Relaxed structures: Mg2Zn3S5

In Mg2Zn3S5, one S atom in 15 (next to 3 Mg and 1 Zn) was replaced by F, Cl or Se. All runs used one cell of 30 atoms, in which the atoms and the lattice relaxed.

F substituting for S (next to 3 Mg and 1 Zn) in Mg2Zn3S5 (Imm2), 1 in 15, spin-polarized, relaxed in r2SCAN:
30
Lattice="-3.8513 0.0602 -5.4448 -7.6756 -0.0022 5.4262 -1.9748 9.7943 -2.7944" pbc="T T T"
S -5.89 7.955 -6.927
Zn -4.001 7.924 -5.457
Zn -7.752 7.98 -5.521
Mg -3.837 3.987 -5.326
S -7.658 6.027 -4.22
S -3.834 1.925 -4.044
F -3.78 5.237 -3.747
Mg -5.555 5.977 -2.983
Mg -2.086 5.883 -2.86
Mg -9.65 6.011 -2.803
Zn -5.768 1.937 -2.726
Zn -1.912 1.971 -2.696
S -5.747 3.956 -1.55
S -9.662 3.968 -1.453
S -5.794 7.898 -1.452
S -9.61 0.077 -1.367
S -1.876 3.935 -1.395
S -9.709 7.98 -1.385
S -5.778 0.06 -1.332
S -1.947 0.086 -1.341
Mg -7.668 3.934 -0.101
Zn -7.743 7.93 -0.125
Zn -3.85 0.033 0.016
Zn -0.017 0.01 -0.022
Zn -7.709 0.057 0.011
Mg -3.87 3.883 -0.037
S -7.773 5.988 1.195
S -3.86 1.911 1.402
S -7.688 1.965 1.359
Zn -5.792 1.923 2.728

F substituting for S (next to 3 Mg and 1 Zn) in Mg2Zn3S5 (Imm2), 1 in 15, spin-polarized, relaxed in PBEsol:
30
Lattice="-3.8328 0.0474 -5.4179 -7.6472 -0.0017 5.4054 -1.9551 9.748 -2.7653" pbc="T T T"
S -5.835 7.909 -6.848
Zn -7.71 7.939 -5.477
Zn -3.949 7.912 -5.423
Mg -3.824 3.953 -5.306
S -7.626 5.995 -4.197
S -3.816 1.895 -4.014
F -3.776 5.228 -3.751
Mg -5.532 5.954 -2.958
Mg -2.087 5.88 -2.855
Mg -9.604 5.97 -2.771
Zn -5.742 1.915 -2.708
Zn -1.903 1.954 -2.678
S -5.726 3.924 -1.547
S -9.618 3.918 -1.446
S -1.871 3.915 -1.409
S -9.653 7.938 -1.35
S -5.762 7.868 -1.421
S -9.569 0.057 -1.346
S -5.753 0.051 -1.318
S -1.933 0.08 -1.318
Mg -7.634 3.899 -0.083
Zn -7.693 7.894 -0.1
Zn -7.673 0.046 0.014
Zn -3.837 0.029 0.02
Zn -0.007 0.005 -0.01
Mg -3.852 3.859 -0.033
S -7.734 5.963 1.196
S -7.656 1.93 1.371
S -3.844 1.889 1.405
Zn -5.765 1.901 2.722

F substituting for S (next to 3 Mg and 1 Zn) in Mg2Zn3S5 (Imm2), 1 in 15, spin-polarized, relaxed in HSE06:
30
Lattice="-3.8714 0.0661 -5.4754 -7.708 -0.0005 5.4514 -1.9913 9.8271 -2.8159" pbc="T T T"
S -5.937 7.983 -6.987
Zn -7.797 7.999 -5.558
Zn -4.039 7.948 -5.517
Mg -3.854 4.024 -5.352
S -7.698 6.042 -4.239
S -3.854 1.952 -4.076
F -3.789 5.268 -3.758
Mg -5.588 5.995 -2.999
Mg -2.091 5.886 -2.859
Mg -9.698 6.029 -2.827
Zn -5.796 1.957 -2.747
Zn -1.923 1.984 -2.715
S -5.774 3.98 -1.552
S -9.706 3.997 -1.456
S -5.829 7.916 -1.469
S -9.655 0.086 -1.384
S -1.961 0.083 -1.361
S -1.883 3.948 -1.388
S -9.757 8.001 -1.41
S -5.805 0.064 -1.348
Mg -7.705 3.957 -0.107
Zn -7.788 7.946 -0.129
Zn -3.87 0.031 0.012
Zn -0.022 0.016 -0.031
Zn -7.744 0.062 0.005
Mg -3.888 3.901 -0.041
S -7.812 6 1.209
S -3.878 1.927 1.4
S -7.722 1.987 1.356
Zn -5.818 1.942 2.738

Cl substituting for S (next to 3 Mg and 1 Zn) in Mg2Zn3S5 (Imm2), 1 in 15, relaxed in r2SCAN:
30
Lattice="-3.9098 0.013 -5.5247 -7.8194 -0.0129 5.5245 -1.955 9.8252 -2.7855" pbc="T T T"
S -5.91 7.948 -6.899
Zn -7.837 7.951 -5.518
Cl -3.914 5.836 -4.153
S -7.801 5.968 -4.237
S -3.909 1.872 -4.074
Zn -5.876 1.873 -2.762
Mg -9.779 5.931 -2.804
Mg -5.957 5.921 -2.682
S -5.859 3.838 -1.455
S -9.771 3.871 -1.464
S -1.963 3.868 -1.444
S -9.741 7.932 -1.377
S -9.768 0.008 -1.332
S -5.859 0.006 -1.336
S -1.965 0.032 -1.318
S -5.854 7.943 -1.349
Zn -11.727 8.285 -0.268
Mg -11.721 3.735 -0.067
Zn -11.723 0.005 -0.006
Zn -7.805 0.014 0.002
Zn -3.93 0.006 0.028
Mg -7.818 3.856 -0.01
Mg -3.919 3.862 0.009
Zn -7.806 7.95 -0.014
S -7.832 5.956 1.268
S -7.816 1.878 1.437
S -3.913 1.878 1.441
Zn -9.765 1.893 2.762
Zn -5.863 1.872 2.765
Mg -9.68 5.911 2.807

Cl substituting for S (next to 3 Mg and 1 Zn) in Mg2Zn3S5 (Imm2), 1 in 15, relaxed in PBEsol:
30
Lattice="-3.883 0.0119 -5.4985 -7.7674 -0.0121 5.4995 -1.9413 9.789 -2.7706" pbc="T T T"
S -5.867 7.931 -6.856
Zn -7.783 7.933 -5.488
Cl -3.888 5.855 -4.164
S -7.745 5.959 -4.231
S -3.881 1.851 -4.046
Mg -9.714 5.916 -2.792
Zn -5.836 1.857 -2.747
Mg -5.914 5.908 -2.665
S -9.704 3.847 -1.473
S -5.817 3.813 -1.462
S -1.954 3.841 -1.45
S -9.677 7.913 -1.363
S -9.703 0.009 -1.321
S -5.822 0.007 -1.322
S -1.95 0.03 -1.305
S -5.814 7.93 -1.334
Zn -11.647 8.227 -0.235
Mg -11.642 3.718 -0.06
Zn -11.642 0.005 -0.001
Zn -7.756 0.011 0.007
Zn -3.903 0.007 0.026
Mg -7.765 3.833 -0.008
Mg -3.894 3.842 0.016
Zn -7.755 7.931 -0.01
S -7.78 5.945 1.243
S -7.764 1.858 1.438
S -3.888 1.858 1.441
Zn -9.698 1.875 2.753
Zn -5.826 1.858 2.756
Mg -9.614 5.895 2.796

Cl substituting for S (next to 3 Mg and 1 Zn) in Mg2Zn3S5 (Imm2), 1 in 15, relaxed in HSE06:
30
Lattice="-3.9218 0.0162 -5.5553 -7.8539 -0.0153 5.5626 -1.9616 9.8656 -2.806" pbc="T T T"
S -5.934 7.975 -6.95
Zn -7.868 7.972 -5.55
Cl -3.928 5.844 -4.153
S -7.831 5.984 -4.248
S -3.924 1.896 -4.104
Zn -5.899 1.89 -2.776
Mg -9.814 5.945 -2.811
Mg -5.987 5.935 -2.687
S -9.811 3.893 -1.454
S -5.884 3.858 -1.448
S -1.969 3.882 -1.44
S -9.773 7.956 -1.396
S -5.878 7.963 -1.365
S -9.807 0.009 -1.345
S -5.882 0.005 -1.348
S -1.973 0.033 -1.334
Zn -11.771 8.347 -0.305
Mg -11.766 3.76 -0.059
Zn -7.834 0.018 0.004
Zn -3.947 0.004 0.033
Mg -7.849 3.884 -0.005
Mg -3.936 3.884 0.01
Zn -7.835 7.966 -0.012
S -7.864 5.972 1.297
S -7.847 1.902 1.441
S -3.93 1.898 1.443
Zn -9.803 1.906 2.777
Zn -5.887 1.888 2.783
Mg -9.714 5.919 2.84
Zn -7.846 -0.008 5.554

Se substituting for S (next to 3 Mg and 1 Zn) in Mg2Zn3S5 (Imm2), 1 in 15, relaxed in r2SCAN:
30
Lattice="-3.892 0.0019 -5.4985 -7.7845 -0.0021 5.4988 -1.9459 9.7998 -2.7527" pbc="T T T"
Zn -5.844 9.796 -8.242
S -5.842 7.942 -6.824
Zn -7.785 7.924 -5.49
Se -3.89 5.943 -4.216
S -7.799 5.956 -4.215
S -3.896 1.854 -4.068
Zn -1.95 1.881 -2.751
Mg -9.732 5.935 -2.758
Zn -5.842 1.879 -2.74
Mg -5.904 5.923 -2.704
Zn -5.839 9.798 -2.735
S -9.715 3.84 -1.483
S -1.95 3.828 -1.461
S -5.849 3.831 -1.442
S -9.732 0.009 -1.324
S -5.835 0.003 -1.328
S -1.948 0.023 -1.325
S -9.719 7.938 -1.34
S -5.846 7.936 -1.313
Mg -11.666 3.782 -0.052
Zn -7.778 0.009 0.008
Mg -7.794 3.866 0.003
Mg -3.892 3.871 -0.006
Zn -7.789 7.933 0.014
Zn -11.67 7.991 -0.031
S -7.771 5.957 1.282
S -7.786 1.875 1.426
S -3.887 1.875 1.42
Zn -5.83 1.872 2.744
Mg -9.662 5.924 2.794

Se substituting for S (next to 3 Mg and 1 Zn) in Mg2Zn3S5 (Imm2), 1 in 15, relaxed in PBEsol:
30
Lattice="-3.8703 0.0021 -5.4697 -7.7411 -0.0024 5.4701 -1.9349 9.772 -2.7388" pbc="T T T"
S -5.81 7.932 -6.783
Zn -7.742 7.911 -5.46
Se -3.868 5.933 -4.207
S -7.755 5.95 -4.204
S -3.875 1.836 -4.039
Zn -5.81 1.865 -2.724
Zn -1.939 1.867 -2.737
Mg -9.678 5.926 -2.739
Mg -5.871 5.911 -2.683
Zn -5.806 9.77 -2.723
Zn -1.941 9.766 -2.731
S -9.659 3.821 -1.489
S -1.941 3.807 -1.465
S -5.817 3.809 -1.443
S -9.678 0.011 -1.313
S -5.802 0.003 -1.318
S -1.937 0.023 -1.315
S -9.665 7.929 -1.328
S -5.812 7.926 -1.301
Mg -11.6 3.76 -0.051
Zn -7.735 0.01 0.006
Mg -7.752 3.85 0.009
Mg -3.87 3.855 0.001
Zn -7.746 7.921 0.013
Zn -11.605 7.978 -0.031
S -7.727 5.952 1.262
S -7.743 1.858 1.424
S -3.865 1.857 1.418
Zn -5.798 1.858 2.729
Mg -9.606 5.913 2.786

Se substituting for S (next to 3 Mg and 1 Zn) in Mg2Zn3S5 (Imm2), 1 in 15, relaxed in HSE06:
30
Lattice="-3.9092 0.0017 -5.5244 -7.8188 -0.0018 5.5247 -1.9544 9.8308 -2.7653" pbc="T T T"
Zn -5.87 9.826 -8.281
S -5.867 7.956 -6.861
Zn -7.82 7.938 -5.516
S -7.834 5.965 -4.224
Se -3.907 5.953 -4.225
S -3.913 1.87 -4.093
Zn -5.868 1.897 -2.754
Zn -1.959 1.899 -2.765
Mg -9.775 5.948 -2.771
Mg -5.931 5.937 -2.717
Zn -5.865 9.83 -2.749
S -1.958 3.85 -1.457
S -9.758 3.862 -1.479
S -5.875 3.854 -1.438
S -9.762 7.952 -1.352
S -9.775 0.009 -1.336
S -5.861 0.003 -1.34
S -1.957 0.024 -1.337
S -5.872 7.95 -1.325
Mg -11.718 3.799 -0.054
Zn -7.812 0.009 0.007
Mg -7.828 3.884 0.002
Mg -3.909 3.889 -0.007
Zn -7.824 7.948 0.014
Zn -11.721 8.005 -0.03
S -7.804 5.966 1.299
S -7.82 1.892 1.427
S -3.905 1.892 1.421
Zn -5.856 1.889 2.756
Mg -9.703 5.938 2.808
